Relaxed structures: TiNb2CN2

In TiNb2CN2, one Ti atom in 4 was replaced by Mn or Pb. All runs used one cell of 24 atoms, in which the atoms and the lattice relaxed.

Mn substituting for Ti in TiNb2CN2 (P-3m1), 1 in 4, spin-polarized, relaxed in PBE (VASP):
{"group": "P-3m1", "cell": {"a": 6.222, "c": 7.609}, "sites": [["C", "1b", 0, 0, 0.5], ["C", "3f", 0, 0.5, 0.5], ["Mn", "1a", 0, 0, 0], ["N", "2d", "1/3", "2/3", 0.1561], ["N", "6i", 0.1702, 0.3405, 0.8417], ["Nb", "2d", "1/3", "2/3", 0.6577], ["Nb", "6i", 0.1663, 0.3326, 0.3338], ["Ti", "3e", 0, 0.5, 0]]}

Pb substituting for Ti in TiNb2CN2 (P-3m1), 1 in 4, relaxed in PBE (VASP):
{"group": "P-3m1", "cell": {"a": 6.35, "c": 7.704}, "sites": [["C", "1b", 0, 0, 0.5], ["C", "3f", 0, 0.5, 0.5], ["N", "2d", "1/3", "2/3", 0.1568], ["N", "6i", 0.1811, 0.3623, 0.8318], ["Nb", "2d", "1/3", "2/3", 0.6545], ["Nb", "6i", 0.1715, 0.343, 0.3419], ["Pb", "1a", 0, 0, 0], ["Ti", "3e", 0, 0.5, 0]]}
